Relaxed structures: LiAg5Sn2

In LiAg5Sn2, every Sn atom was replaced by Ge or Pb. Each began in the structure of LiAg5Sn2, and the atoms and the lattice relaxed within its symmetry.

LiAg5Ge2 (Pm), relaxed in PBEsol (Quantum ESPRESSO):
{"group": "Pm", "cell": {"a": 4.965, "b": 4.581, "c": 5.689, "beta": 90.06}, "sites": [["Ag", "1a", 0.153, 0, 0.2494], ["Ag", "1a", 0.1666, 0, 0.748], ["Ag", "1a", 0.6608, 0, 0.4907], ["Ag", "1b", 0.3475, 0.5, 0.009], ["Ag", "1b", 0.8339, 0.5, 0.751], ["Ge", "1a", 0.6724, 0, 0.9999], ["Ge", "1b", 0.3288, 0.5, 0.5017], ["Li", "1b", 0.837, 0.5, 0.2502]]}

LiAg5Ge2 (Pm), held on the lattice of LiAg5Sn2, relaxed in PBEsol (Quantum ESPRESSO):
{"group": "Pm", "cell": {"a": 5.11, "b": 4.716, "c": 5.863, "beta": 90.49}, "sites": [["Ag", "1a", 0.1621, 0, 0.2513], ["Ag", "1a", 0.1627, 0, 0.749], ["Ag", "1a", 0.6633, 0, 0.5058], ["Ag", "1b", 0.3454, 0.5, 0.996], ["Ag", "1b", 0.8333, 0.5, 0.25], ["Ge", "1a", 0.6686, 0, 0.0024], ["Ge", "1b", 0.3281, 0.5, 0.4942], ["Li", "1b", 0.8366, 0.5, 0.7512]]}
